Relaxed structures: Hf4C3Sb

In Hf4C3Sb, one C atom in 18 (site 1 of 2) was replaced by B or P. All runs used one cell of 48 atoms, in which the atoms and the lattice relaxed.

Hf4C3Sb (P63/mmc), relaxed in SG4 (VASP):
{"group": "P6_3/mmc", "cell": {"a": 3.306, "c": 24.499}, "sites": [["C", "2a", 0, 0, 0], ["C", "4f", "1/3", "2/3", 0.1093], ["Hf", "4e", 0, 0, 0.156], ["Hf", "4f", "1/3", "2/3", 0.5521], ["Sb", "2d", "1/3", "2/3", 0.75]]}

Hf4C3Sb (P63/mmc), relaxed in HSE06 (our DFT code):
{"group": "P6_3/mmc", "cell": {"a": 3.344, "c": 24.498}, "sites": [["C", "2a", 0, 0, 0], ["C", "4f", "1/3", "2/3", 0.1105], ["Hf", "4e", 0, 0, 0.1568], ["Hf", "4f", "1/3", "2/3", 0.5522], ["Sb", "2d", "1/3", "2/3", 0.75]]}

B substituting for C (site 1 of 2) in Hf4C3Sb (P63/mmc), 1 in 18, relaxed in r2SCAN (our DFT code):
{"group": "P-31m", "cell": {"a": 5.808, "c": 24.538}, "sites": [["B", "1a", 0, 0, 0], ["C", "1b", 0, 0, 0.5], ["C", "2c", "1/3", "2/3", 0], ["C", "2d", "1/3", "2/3", 0.5], ["C", "6k", 0, 0.3335, 0.6103], ["C", "6k", 0, 0.3347, 0.8886], ["Hf", "2e", 0, 0, 0.1564], ["Hf", "2e", 0, 0, 0.3438], ["Hf", "4h", "1/3", "2/3", 0.1574], ["Hf", "4h", "1/3", "2/3", 0.3438], ["Hf", "6k", 0, 0.3334, 0.4479], ["Hf", "6k", 0, 0.3385, 0.0527], ["Sb", "6k", 0, 0.3326, 0.2505]]}

B substituting for C (site 1 of 2) in Hf4C3Sb (P63/mmc), 1 in 18, relaxed in PBEsol (our DFT code):
{"group": "P-31m", "cell": {"a": 5.75, "c": 24.47}, "sites": [["B", "1a", 0, 0, 0], ["C", "1b", 0, 0, 0.5], ["C", "2c", "1/3", "2/3", 0], ["C", "2d", "1/3", "2/3", 0.5], ["C", "6k", 0, 0.3334, 0.3904], ["C", "6k", 0, 0.3345, 0.1105], ["Hf", "2e", 0, 0, 0.1561], ["Hf", "2e", 0, 0, 0.3441], ["Hf", "4h", "1/3", "2/3", 0.1571], ["Hf", "4h", "1/3", "2/3", 0.3441], ["Hf", "6k", 0, 0.3334, 0.552], ["Hf", "6k", 0, 0.3392, 0.9472], ["Sb", "6k", 0, 0.3329, 0.7496]]}

B substituting for C (site 1 of 2) in Hf4C3Sb (P63/mmc), 1 in 18, relaxed in SG4 (VASP):
{"group": "P-31m", "cell": {"a": 5.741, "c": 24.491}, "sites": [["B", "1a", 0, 0, 0], ["C", "1b", 0, 0, 0.5], ["C", "2c", "1/3", "2/3", 0], ["C", "2d", "1/3", "2/3", 0.5], ["C", "6k", 0, 0.3334, 0.3907], ["C", "6k", 0, 0.3344, 0.1102], ["Hf", "2e", 0, 0, 0.156], ["Hf", "2e", 0, 0, 0.3442], ["Hf", "4h", "1/3", "2/3", 0.157], ["Hf", "4h", "1/3", "2/3", 0.3442], ["Hf", "6k", 0, 0.3334, 0.552], ["Hf", "6k", 0, 0.3394, 0.9472], ["Sb", "6k", 0, 0.3329, 0.7496]]}

B substituting for C (site 1 of 2) in Hf4C3Sb (P63/mmc), 1 in 18, relaxed in HSE06 (our DFT code):
{"group": "P-31m", "cell": {"a": 5.807, "c": 24.514}, "sites": [["B", "1a", 0, 0, 0], ["C", "1b", 0, 0, 0.5], ["C", "2c", "1/3", "2/3", 0], ["C", "2d", "1/3", "2/3", 0.5], ["C", "6k", 0, 0.3335, 0.6104], ["C", "6k", 0, 0.3347, 0.8884], ["Hf", "2e", 0, 0, 0.1565], ["Hf", "2e", 0, 0, 0.3437], ["Hf", "4h", "1/3", "2/3", 0.1576], ["Hf", "4h", "1/3", "2/3", 0.3436], ["Hf", "6k", 0, 0.3334, 0.4479], ["Hf", "6k", 0, 0.3386, 0.0528], ["Sb", "6k", 0, 0.3325, 0.2506]]}

P substituting for C (site 1 of 2) in Hf4C3Sb (P63/mmc), 1 in 18, relaxed in r2SCAN (our DFT code):
{"group": "P-31m", "cell": {"a": 5.843, "c": 24.499}, "sites": [["C", "1b", 0, 0, 0.5], ["C", "2c", "1/3", "2/3", 0], ["C", "2d", "1/3", "2/3", 0.5], ["C", "6k", 0, 0.3331, 0.6102], ["C", "6k", 0, 0.3337, 0.8869], ["Hf", "2e", 0, 0, 0.1581], ["Hf", "2e", 0, 0, 0.344], ["Hf", "4h", "1/3", "2/3", 0.1601], ["Hf", "4h", "1/3", "2/3", 0.344], ["Hf", "6k", 0, 0.333, 0.448], ["Hf", "6k", 0, 0.3551, 0.0558], ["P", "1a", 0, 0, 0], ["Sb", "6k", 0, 0.332, 0.2515]]}

P substituting for C (site 1 of 2) in Hf4C3Sb (P63/mmc), 1 in 18, relaxed in PBEsol (our DFT code):
{"group": "P-31m", "cell": {"a": 5.778, "c": 24.5}, "sites": [["C", "1b", 0, 0, 0.5], ["C", "2c", "1/3", "2/3", 0], ["C", "2d", "1/3", "2/3", 0.5], ["C", "6k", 0, 0.3329, 0.8878], ["C", "6k", 0, 0.3332, 0.6091], ["Hf", "2e", 0, 0, 0.1578], ["Hf", "2e", 0, 0, 0.3447], ["Hf", "4h", "1/3", "2/3", 0.1594], ["Hf", "4h", "1/3", "2/3", 0.3447], ["Hf", "6k", 0, 0.3331, 0.4481], ["Hf", "6k", 0, 0.3544, 0.0558], ["P", "1a", 0, 0, 0], ["Sb", "6k", 0, 0.3325, 0.2516]]}

P substituting for C (site 1 of 2) in Hf4C3Sb (P63/mmc), 1 in 18, relaxed in SG4 (VASP):
{"group": "P-31m", "cell": {"a": 5.765, "c": 24.55}, "sites": [["C", "1b", 0, 0, 0.5], ["C", "2c", "1/3", "2/3", 0], ["C", "2d", "1/3", "2/3", 0.5], ["C", "6k", 0, 0.3325, 0.8881], ["C", "6k", 0, 0.3332, 0.6088], ["Hf", "2e", 0, 0, 0.1577], ["Hf", "2e", 0, 0, 0.345], ["Hf", "4h", "1/3", "2/3", 0.1592], ["Hf", "4h", "1/3", "2/3", 0.345], ["Hf", "6k", 0, 0.3332, 0.4482], ["Hf", "6k", 0, 0.3544, 0.0559], ["P", "1a", 0, 0, 0], ["Sb", "6k", 0, 0.3327, 0.2517]]}

P substituting for C (site 1 of 2) in Hf4C3Sb (P63/mmc), 1 in 18, relaxed in HSE06 (our DFT code):
{"group": "P-31m", "cell": {"a": 5.84, "c": 24.474}, "sites": [["C", "1b", 0, 0, 0.5], ["C", "2c", "1/3", "2/3", 0], ["C", "2d", "1/3", "2/3", 0.5], ["C", "6k", 0, 0.3331, 0.6103], ["C", "6k", 0, 0.3337, 0.8869], ["Hf", "2e", 0, 0, 0.1582], ["Hf", "2e", 0, 0, 0.3438], ["Hf", "4h", "1/3", "2/3", 0.1602], ["Hf", "4h", "1/3", "2/3", 0.3438], ["Hf", "6k", 0, 0.3329, 0.448], ["Hf", "6k", 0, 0.3552, 0.0559], ["P", "1a", 0, 0, 0], ["Sb", "6k", 0, 0.332, 0.2515]]}
